Computed properties of SrPtAl2 (R-3m)

The starting structure is a calculated one from the Alexandria database (agm003179426).

Structure relaxed by r2SCAN in a DFT program. Relaxed separately: the hybrid HSE06.

Computing times, on virtual CPUs of a shared AMD EPYC server
Method | k-points | One run
r2SCAN | 10×10×10 | 35 s on 1 CPU
r2SCAN+SOC | 10×10×10 | 63 s on 1 CPU
HISS | 8×8×8 | 33 s on 4 CPUs
HSE06 | 8×8×8 | 29 s on 4 CPUs
One run is the wall time to compute the 4-atom cell from scratch, at fixed geometry with those k-points, plus any analysis of its bands, orbitals and charges, which differs between methods.

The plasma energy is the unscreened one, from the bands' slopes on the Fermi surface, which was sampled on a fine grid of its own, and not on the k-mesh. It is not the plasmon's energy, which is shifted by transitions between bands. Among metals that have been measured, Drude fits to optical data mostly come within 10% of such values for simple and noble metals. They are up to about 40% lower for transition metals and their compounds, and lower still for strongly correlated ones. The mean over directions is a root mean square, and can be far from the value in any one direction: here the values in the basal plane and along c differ by a factor of up to 2.3. Spin-orbit coupling can matter with Pt: in tests on metals with 5d elements, it lowered the plasma energy by 5% typically and 17% at most. The product ρλ of resistivity and mean free path follows from the Fermi surface alone, which was sampled on a fine grid of its own, and not on the k-mesh. It assumes one mean free path λ for all electrons, and gives neither ρ nor λ by itself. The smaller it is, the less resistivity a thin film's or wire's surfaces add. As a guide to real films it is rough: among metals that have been measured, fits to resistivity against thickness match it for some, and are larger for most, at times tenfold. The mean over directions is a harmonic one, and can be far from the value in any one direction: here the values in the basal plane and along c differ by a factor of up to 2.6. Spin-orbit coupling can matter with Pt: in tests on W and Pt, it raised ρλ by 10 to 25%. HSE06 tends to make a metal's bands too wide and its moments too large, so a GGA is often nearer to measurement.

The crystal is trigonal (R-3m). Its primitive cell in extended XYZ format, in Å:
4
Lattice="-2.1562 3.7346 0 2.1562 3.7346 0 -2.1562 -1.2449 -5.7207" pbc="T T T"
Al 0 2.49 -2.337
Al -2.156 3.735 -3.384
Sr 0 0 0
Pt -2.156 1.245 -2.86

Property | r2SCAN | HSE06
Formation energy (eV/atom) | −0.805 | −0.804
Volume per atom (Å³) | 23.03 | 23.04
Drude plasma energy (mean over directions), in eV | 4.62 | n/a
Resistivity times mean free path, ρλ (mean over directions), in 10⁻¹⁶ Ω m² | 14.2 | n/a

It has no band gap in r2SCAN. It has none in HISS or HSE06 either.

At 0 K, PBEsol in a DFT program finds an imaginary vibration in a supercell of 256 atoms, which may only come from too few k-points.